Relaxed structures: CdGaNO

In CdGaNO, one Ga atom in 8 was replaced by In, Hg or Pb. All runs used one cell of 32 atoms, in which the atoms and the lattice relaxed.

CdGaNO (Pca21), relaxed in r2SCAN:
{"group": "Pca2_1", "cell": {"a": 5.803, "b": 6.92, "c": 5.347}, "sites": [["Cd", "4a", 0.0711, 0.1448, 0.0013], ["Ga", "4a", 0.0909, 0.6051, 0.011], ["N", "4a", 0.1042, 0.5936, 0.3706], ["O", "4a", 0.0479, 0.1516, 0.4281]]}

CdGaNO (Pca21), relaxed in PBEsol:
{"group": "Pca2_1", "cell": {"a": 5.796, "b": 6.887, "c": 5.35}, "sites": [["Cd", "4a", 0.0717, 0.8554, 0.0024], ["Ga", "4a", 0.091, 0.3944, 0.0113], ["N", "4a", 0.1035, 0.405, 0.3711], ["O", "4a", 0.0494, 0.8494, 0.4261]]}

CdGaNO (Pca21), relaxed in r2SCAN+rVV10:
{"group": "Pca2_1", "cell": {"a": 5.784, "b": 6.903, "c": 5.329}, "sites": [["Cd", "4a", 0.0711, 0.1447, 0.0012], ["Ga", "4a", 0.0908, 0.6052, 0.0109], ["N", "4a", 0.1041, 0.5937, 0.3707], ["O", "4a", 0.0479, 0.1514, 0.4282]]}

In substituting for Ga in CdGaNO (Pca21), 1 in 8, relaxed in r2SCAN:
32
Lattice="-5.8553 0.0048 -5.4025 5.8535 0.0001 -5.4005 0.0019 -6.9407 -5.3984" pbc="T T T"
O 0.296 -5.866 -13.902
Ga -0.533 -4.206 -13.402
N -0.593 -4.127 -11.477
O 2.615 -5.913 -11.192
O -3.229 -5.845 -11.21
O -0.254 -1.063 -11.138
Cd 0.422 -5.925 -10.783
Ga -2.365 -4.193 -10.746
Ga 3.44 -4.241 -10.741
Ga 0.549 -2.758 -10.727
N -2.331 -4.11 -8.814
N 3.564 -4.137 -8.813
N 0.625 -2.839 -8.783
O 0.292 -5.903 -8.512
O -2.653 -1.051 -8.486
O 3.209 -1.036 -8.53
Cd -0.419 -0.993 -8.152
Cd -3.347 -5.926 -8.081
Cd 2.505 -5.931 -8.088
Ga -0.546 -4.232 -8.077
Ga 2.434 -2.738 -8.081
Ga -3.445 -2.736 -7.998
N -0.691 -4.259 -6.167
N 2.465 -2.792 -6.164
N -3.523 -2.832 -6.068
O -0.407 -0.919 -5.895
Cd 0.431 -5.951 -5.372
In 0.521 -2.723 -5.353
Cd -2.567 -0.967 -5.408
Cd 3.385 -0.985 -5.364
N 0.604 -2.79 -3.244
Cd -0.452 -0.978 -2.62

In substituting for Ga in CdGaNO (Pca21), 1 in 8, relaxed in PBEsol:
32
Lattice="-5.8456 0.0041 -5.4031 5.845 -0.0002 -5.4024 0.0022 -6.9101 -5.4003" pbc="T T T"
O 0.304 -5.85 -13.915
Ga -0.533 -4.192 -13.405
N -0.588 -4.117 -11.478
O 2.605 -5.894 -11.208
O -3.23 -5.83 -11.222
O -0.262 -1.051 -11.154
Cd 0.426 -5.899 -10.78
Ga -2.362 -4.179 -10.746
Ga 3.436 -4.225 -10.743
Ga 0.548 -2.742 -10.729
N -2.331 -4.103 -8.813
N 3.553 -4.129 -8.813
N 0.619 -2.817 -8.785
O 0.302 -5.884 -8.522
O -2.64 -1.04 -8.5
O 3.214 -1.025 -8.539
Cd -3.345 -5.902 -8.079
Cd 2.5 -5.908 -8.084
Ga -0.544 -4.216 -8.077
Ga 2.429 -2.723 -8.081
Cd -0.421 -0.99 -8.148
Ga -3.439 -2.722 -7.999
N -0.684 -4.247 -6.165
N 2.463 -2.772 -6.162
N -3.513 -2.81 -6.067
O -0.411 -0.908 -5.903
Cd 0.434 -5.925 -5.369
In 0.521 -2.708 -5.351
Cd -2.557 -0.965 -5.401
Cd 3.383 -0.98 -5.363
N 0.598 -2.77 -3.244
Cd -0.452 -0.972 -2.617

In substituting for Ga in CdGaNO (Pca21), 1 in 8, relaxed in r2SCAN+rVV10:
32
Lattice="-5.8364 0.0052 -5.3841 5.8345 0.0001 -5.3821 0.0021 -6.9227 -5.3797" pbc="T T T"
O 0.296 -5.853 -13.853
Ga -0.531 -4.195 -13.356
N -0.591 -4.117 -11.437
O 2.607 -5.9 -11.153
O -3.218 -5.831 -11.172
O -0.252 -1.059 -11.098
Cd 0.421 -5.911 -10.746
Ga -2.358 -4.182 -10.71
Ga 3.429 -4.231 -10.705
Ga 0.547 -2.751 -10.69
N -2.324 -4.099 -8.784
N 3.553 -4.127 -8.783
N 0.623 -2.832 -8.752
O 0.291 -5.891 -8.483
O -2.645 -1.045 -8.455
O 3.197 -1.031 -8.501
Cd -3.336 -5.911 -8.053
Cd 2.496 -5.916 -8.061
Ga -0.543 -4.222 -8.051
Ga 2.427 -2.729 -8.054
Cd -0.417 -0.99 -8.128
Ga -3.433 -2.728 -7.971
N -0.688 -4.25 -6.146
N 2.458 -2.783 -6.142
N -3.511 -2.825 -6.047
O -0.408 -0.914 -5.877
Cd 0.432 -5.936 -5.353
Cd -2.561 -0.964 -5.391
In 0.517 -2.714 -5.336
Cd 3.375 -0.981 -5.345
N 0.601 -2.781 -3.232
Cd -0.452 -0.975 -2.61

In substituting for Ga in CdGaNO (Pca21), 1 in 8, relaxed in HSE06:
32
Lattice="-5.8594 0.0039 -5.4099 5.8577 -0.0002 -5.408 0.0016 -6.9274 -5.4065" pbc="T T T"
O 0.302 -5.862 -13.927
Ga -0.532 -4.201 -13.423
N -0.593 -4.125 -11.494
O 2.61 -5.905 -11.215
O -3.24 -5.842 -11.23
O -0.266 -1.058 -11.166
Cd 0.422 -5.912 -10.792
Ga -2.37 -4.189 -10.763
Ga 3.44 -4.234 -10.759
Ga 0.546 -2.748 -10.744
N -2.333 -4.11 -8.826
N 3.564 -4.134 -8.825
N 0.622 -2.825 -8.796
O 0.3 -5.895 -8.528
O -2.647 -1.045 -8.506
O 3.221 -1.031 -8.543
Cd -3.352 -5.913 -8.088
Cd 2.506 -5.917 -8.093
Ga -0.545 -4.225 -8.089
Ga 2.436 -2.73 -8.092
Cd -0.422 -0.995 -8.148
Ga -3.446 -2.729 -8.011
N -0.688 -4.251 -6.173
N 2.461 -2.783 -6.17
N -3.526 -2.818 -6.077
O -0.405 -0.919 -5.898
Cd 0.429 -5.94 -5.375
In 0.522 -2.722 -5.36
Cd -2.56 -0.97 -5.406
Cd 3.386 -0.986 -5.369
N 0.605 -2.783 -3.256
Cd -0.448 -0.98 -2.625

Hg substituting for Ga in CdGaNO (Pca21), 1 in 8, spin-polarized, relaxed in r2SCAN:
32
Lattice="-5.8561 -0.0076 -5.4951 5.7944 -0.0208 -5.4293 -0.0232 -6.9699 -5.48" pbc="T T T"
O 0.227 -5.886 -14.088
Ga -0.595 -4.241 -13.554
N -0.668 -4.142 -11.625
O -3.284 -5.907 -11.38
O 2.548 -5.957 -11.326
O -0.359 -1.096 -11.269
Cd 0.358 -5.962 -10.929
Ga -2.43 -4.286 -10.872
Ga 3.367 -4.288 -10.865
Ga 0.479 -2.768 -10.874
N -2.375 -4.145 -8.953
N 3.521 -4.171 -8.928
N 0.577 -2.86 -8.93
O 0.279 -5.919 -8.676
O -2.658 -1.071 -8.618
O 3.135 -1.062 -8.605
Cd -3.378 -5.958 -8.183
Cd 2.476 -5.977 -8.169
Ga -0.573 -4.262 -8.24
Ga 2.366 -2.777 -8.215
Cd -0.425 -1.023 -8.202
Ga -3.426 -2.744 -8.085
N -0.745 -4.371 -6.357
N 2.494 -2.854 -6.284
N -3.518 -2.844 -6.154
O -0.458 -0.854 -6.021
Cd -2.544 -0.993 -5.463
Cd 0.387 -5.993 -5.431
Cd 3.276 -1.019 -5.38
Hg 0.403 -2.902 -5.264
N 0.613 -2.736 -3.147
Cd -0.471 -0.926 -2.64

Hg substituting for Ga in CdGaNO (Pca21), 1 in 8, spin-polarized, relaxed in PBEsol:
32
Lattice="-5.8354 -0.0008 -5.4835 5.791 -0.0262 -5.4358 -0.0073 -6.9314 -5.4767" pbc="T T T"
O 0.257 -5.866 -14.092
Ga -0.574 -4.226 -13.546
N -0.637 -4.135 -11.614
O -3.261 -5.883 -11.377
O 2.57 -5.931 -11.339
O -0.346 -1.079 -11.271
Cd 0.391 -5.935 -10.918
Ga -2.408 -4.255 -10.869
Ga 3.388 -4.26 -10.856
Ga 0.5 -2.75 -10.868
N 3.52 -4.164 -8.922
N -2.359 -4.124 -8.943
N 0.587 -2.832 -8.925
O 0.3 -5.891 -8.677
O -2.638 -1.057 -8.629
O 3.152 -1.05 -8.61
Cd 2.485 -5.952 -8.164
Cd -3.356 -5.922 -8.175
Ga -0.557 -4.235 -8.23
Ga 2.376 -2.762 -8.199
Cd -0.419 -1.019 -8.198
Ga -3.411 -2.722 -8.074
N -0.714 -4.334 -6.34
N 2.471 -2.841 -6.276
N -3.493 -2.814 -6.142
O -0.449 -0.855 -6.022
Cd 0.405 -5.954 -5.427
Cd -2.523 -0.984 -5.443
Cd 3.281 -1.026 -5.396
Hg 0.466 -2.859 -5.268
N 0.603 -2.718 -3.149
Cd -0.468 -0.922 -2.633

Hg substituting for Ga in CdGaNO (Pca21), 1 in 8, spin-polarized, relaxed in r2SCAN+rVV10:
32
Lattice="-5.8388 -0.0107 -5.4777 5.7727 -0.0205 -5.4071 -0.0274 -6.9533 -5.462" pbc="T T T"
O 0.219 -5.876 -14.037
Ga -0.599 -4.232 -13.507
N -0.672 -4.134 -11.584
O -3.278 -5.898 -11.342
O 2.532 -5.947 -11.283
O -0.365 -1.095 -11.228
Cd 0.349 -5.951 -10.894
Ga -2.429 -4.278 -10.836
Ga 3.349 -4.281 -10.825
Ga 0.472 -2.762 -10.837
N 3.505 -4.161 -8.895
N -2.372 -4.137 -8.923
N 0.57 -2.854 -8.898
O 0.275 -5.908 -8.648
O -2.65 -1.068 -8.586
O 3.119 -1.058 -8.573
Cd -3.371 -5.945 -8.155
Ga -0.575 -4.254 -8.214
Ga 2.353 -2.77 -8.185
Cd -0.424 -1.021 -8.176
Cd 2.463 -5.962 -8.14
Ga -3.416 -2.738 -8.059
N -0.748 -4.365 -6.337
N 2.479 -2.845 -6.259
N -3.508 -2.839 -6.133
O -0.456 -0.858 -5.998
Cd 0.383 -5.982 -5.412
Cd -2.538 -0.993 -5.444
Cd 3.258 -1.018 -5.359
Hg 0.395 -2.901 -5.247
N 0.61 -2.724 -3.137
Cd -0.476 -0.922 -2.63

Hg substituting for Ga in CdGaNO (Pca21), 1 in 8, spin-polarized, relaxed in HSE06:
32
Lattice="-5.8632 -0.0057 -5.5 5.8071 -0.0183 -5.4401 -0.0207 -6.9583 -5.4851" pbc="T T T"
O 0.24 -5.88 -14.112
Ga -0.586 -4.233 -13.569
N -0.664 -4.139 -11.638
O 2.545 -5.95 -11.35
O -3.295 -5.895 -11.396
O -0.361 -1.087 -11.294
Cd 0.361 -5.947 -10.934
Ga -2.422 -4.286 -10.88
Ga 3.374 -4.284 -10.889
Ga 0.482 -2.758 -10.891
N -2.372 -4.144 -8.959
N 3.531 -4.169 -8.944
N 0.58 -2.845 -8.94
O 0.289 -5.913 -8.682
O -2.654 -1.063 -8.628
O 3.158 -1.054 -8.629
Cd 2.48 -5.958 -8.175
Cd -3.382 -5.947 -8.19
Ga -0.566 -4.255 -8.244
Ga 2.379 -2.764 -8.248
Cd -0.424 -1.021 -8.197
Ga -3.43 -2.738 -8.098
N -0.74 -4.359 -6.357
N 2.53 -2.834 -6.301
N -3.523 -2.833 -6.161
O -0.46 -0.846 -6.025
Cd -2.543 -0.989 -5.474
Cd 0.387 -5.982 -5.432
Cd 3.292 -1.004 -5.371
Hg 0.371 -2.896 -5.262
N 0.617 -2.734 -3.163
Cd -0.466 -0.932 -2.642

Pb substituting for Ga in CdGaNO (Pca21), 1 in 8, relaxed in r2SCAN:
32
Lattice="-5.8781 0.0036 -5.4337 5.8765 0.0029 -5.432 -0.0004 -6.9697 -5.4287" pbc="T T T"
O 0.298 -5.874 -13.997
Ga -0.553 -4.244 -13.463
N -0.596 -4.146 -11.541
O 2.63 -5.931 -11.264
O -3.25 -5.849 -11.284
O -0.248 -1.084 -11.192
Cd 0.441 -5.946 -10.831
Ga 3.434 -4.264 -10.795
Ga -2.359 -4.226 -10.797
Ga 0.555 -2.779 -10.789
N 3.581 -4.156 -8.867
N -2.343 -4.127 -8.865
N 0.628 -2.857 -8.835
O 0.288 -5.927 -8.564
O 3.214 -1.045 -8.591
O -2.67 -1.065 -8.54
Ga -0.546 -4.255 -8.151
Ga 2.447 -2.748 -8.157
Cd -0.425 -0.984 -8.239
Cd -3.368 -5.956 -8.119
Cd 2.507 -5.962 -8.13
Ga -3.432 -2.748 -8.025
N -0.707 -4.312 -6.217
N 2.516 -2.793 -6.215
N -3.533 -2.848 -6.098
O -0.442 -0.886 -5.974
Cd 0.446 -6.007 -5.394
Pb 0.52 -2.723 -5.375
Cd -2.603 -0.953 -5.434
Cd 3.421 -0.963 -5.378
N 0.6 -2.792 -3.207
Cd -0.483 -0.956 -2.595

Pb substituting for Ga in CdGaNO (Pca21), 1 in 8, relaxed in PBEsol:
32
Lattice="-5.8681 0.0021 -5.4344 5.8674 0.0025 -5.4336 -0.0006 -6.9374 -5.431" pbc="T T T"
O 0.305 -5.859 -14.008
Ga -0.553 -4.23 -13.466
N -0.592 -4.135 -11.542
O 2.619 -5.912 -11.28
O -3.25 -5.834 -11.296
O -0.256 -1.07 -11.209
Cd 0.445 -5.916 -10.828
Ga -2.357 -4.213 -10.796
Ga 3.429 -4.248 -10.796
Ga 0.553 -2.762 -10.792
N -2.343 -4.12 -8.864
N 3.568 -4.148 -8.867
N 0.622 -2.833 -8.837
O 0.298 -5.907 -8.574
O -2.657 -1.053 -8.554
O 3.219 -1.033 -8.598
Ga -0.545 -4.238 -8.151
Ga 2.44 -2.733 -8.157
Cd -0.427 -0.981 -8.233
Cd -3.366 -5.931 -8.118
Cd 2.501 -5.936 -8.128
Ga -3.427 -2.733 -8.027
N -0.702 -4.301 -6.215
N 2.514 -2.773 -6.213
N -3.524 -2.825 -6.098
O -0.445 -0.875 -5.979
Cd 0.448 -5.978 -5.391
Pb 0.52 -2.708 -5.375
Cd -2.594 -0.952 -5.427
Cd 3.419 -0.959 -5.377
N 0.595 -2.772 -3.209
Cd -0.483 -0.951 -2.595

Pb substituting for Ga in CdGaNO (Pca21), 1 in 8, relaxed in r2SCAN+rVV10:
32
Lattice="-5.8583 0.0033 -5.4148 5.8564 0.0033 -5.4128 -0.0009 -6.9515 -5.4096" pbc="T T T"
O 0.298 -5.861 -13.947
Ga -0.551 -4.234 -13.416
N -0.593 -4.136 -11.499
O 2.621 -5.918 -11.224
O -3.239 -5.834 -11.246
O -0.247 -1.079 -11.15
Cd 0.44 -5.932 -10.793
Ga 3.422 -4.253 -10.756
Ga -2.353 -4.216 -10.759
Ga 0.553 -2.772 -10.751
N -2.337 -4.117 -8.833
N 3.569 -4.146 -8.835
N 0.626 -2.85 -8.803
O 3.201 -1.04 -8.561
O 0.287 -5.914 -8.533
O -2.662 -1.06 -8.509
Cd -0.423 -0.981 -8.214
Cd -3.356 -5.942 -8.09
Cd 2.498 -5.947 -8.104
Ga -0.545 -4.245 -8.123
Ga 2.438 -2.74 -8.129
Ga -3.421 -2.74 -7.997
N -0.704 -4.302 -6.195
N 2.507 -2.784 -6.192
N -3.521 -2.84 -6.076
O -0.443 -0.883 -5.956
Cd 0.445 -5.991 -5.376
Pb 0.517 -2.714 -5.357
Cd 3.41 -0.959 -5.358
Cd -2.597 -0.949 -5.417
N 0.597 -2.783 -3.196
Cd -0.483 -0.952 -2.585

Pb substituting for Ga in CdGaNO (Pca21), 1 in 8, relaxed in HSE06:
32
Lattice="-5.88 0.0035 -5.4392 5.8796 0.0002 -5.4387 0.0018 -6.9598 -5.4366" pbc="T T T"
O 0.304 -5.875 -14.02
Ga -0.548 -4.242 -13.482
N -0.594 -4.149 -11.555
O -3.259 -5.851 -11.299
O 2.63 -5.927 -11.282
O -0.259 -1.08 -11.225
Cd 0.446 -5.935 -10.84
Ga 3.437 -4.259 -10.81
Ga -2.362 -4.227 -10.812
Ga 0.552 -2.771 -10.806
N 3.581 -4.155 -8.877
N -2.342 -4.128 -8.875
N 0.627 -2.843 -8.849
O 0.298 -5.918 -8.576
O -2.662 -1.059 -8.556
O 3.224 -1.039 -8.6
Ga -0.543 -4.249 -8.161
Ga 2.449 -2.741 -8.167
Cd -0.426 -0.987 -8.226
Cd 2.512 -5.952 -8.135
Cd -3.37 -5.943 -8.123
Ga -3.431 -2.741 -8.038
N -0.699 -4.301 -6.219
N 2.505 -2.791 -6.218
N -3.534 -2.835 -6.107
O -0.432 -0.893 -5.966
Cd 0.44 -6 -5.399
Pb 0.523 -2.725 -5.383
Cd -2.592 -0.957 -5.432
Cd 3.419 -0.969 -5.382
N 0.604 -2.789 -3.228
Cd -0.476 -0.96 -2.61
